Relaxed structures: WO3

In WO3, every O atom was replaced by S or Se. Each began in the structure of WO3, and the atoms and the lattice relaxed within its symmetry.

WO3 (P21/c), relaxed in PBEsol (VASP):
{"group": "P2_1/c", "cell": {"a": 5.343, "b": 5.3, "c": 7.703, "beta": 90.66}, "sites": [["O", "4e", 0.027, 0.0217, 0.773], ["O", "4e", 0.2491, 0.7062, 0.9938], ["O", "4e", 0.4795, 0.0242, 0.2272], ["W", "4e", 0.2475, 0.7302, 0.7215]]}

WS3 (P4/ncc), relaxed in PBEsol (VASP):
{"group": "P4/ncc", "origin": 2, "cell": {"a": 5.794, "c": 11.47}, "sites": [["S", "4c", 0.25, 0.25, 0.0118], ["S", "8f", 0.111, 0.611, 0.25], ["W", "4c", 0.25, 0.25, 0.196]]}

WSe3 (P21/c), relaxed in PBEsol (VASP):
{"group": "P2_1/c", "cell": {"a": 6.27, "b": 6.191, "c": 9.342, "beta": 96.1}, "sites": [["Se", "4e", 0.1166, 0.0814, 0.8084], ["Se", "4e", 0.2583, 0.6063, 0.9964], ["Se", "4e", 0.3805, 0.1402, 0.1919], ["W", "4e", 0.2461, 0.7239, 0.7224]]}
